Relaxed structures: HfPtGe

In HfPtGe, a fraction x of the Pt atoms was replaced by Co. Every composition used one cell of 9 atoms with 3 of these sites, and the atoms and the lattice relaxed.

Hf3CoPt2Ge3 (Amm2), relaxed in PBEsol (GPAW):
{"group": "Amm2", "cell": {"a": 3.894, "b": 11.511, "c": 6.418}, "sites": [["Co", "2b", 0.5, 0, 0.7477], ["Ge", "2a", 0, 0, 0.9698], ["Ge", "4e", 0.5, 0.1601, 0.5115], ["Hf", "2a", 0, 0, 0.4239], ["Hf", "4d", 0, 0.2123, 0.7962], ["Pt", "4e", 0.5, 0.126, 0.1217]]}

Hf3Co2PtGe3 (Amm2), relaxed in PBEsol (GPAW):
{"group": "Amm2", "cell": {"a": 3.891, "b": 10.915, "c": 6.5}, "sites": [["Co", "4e", 0.5, 0.1214, 0.1261], ["Ge", "2a", 0, 0, 0.0208], ["Ge", "4e", 0.5, 0.1727, 0.4907], ["Hf", "2a", 0, 0, 0.4237], ["Hf", "4d", 0, 0.2122, 0.781], ["Pt", "2b", 0.5, 0, 0.7598]]}

HfCoGe (P-62m), spin-polarized, relaxed in PBEsol (GPAW):
{"group": "P-62m", "cell": {"a": 6.316, "c": 3.839}, "sites": [["Co", "3g", 0, 0.7611, 0.5], ["Ge", "1a", 0, 0, 0], ["Ge", "2d", "1/3", "2/3", 0.5], ["Hf", "3f", 0, 0.4267, 0]]}
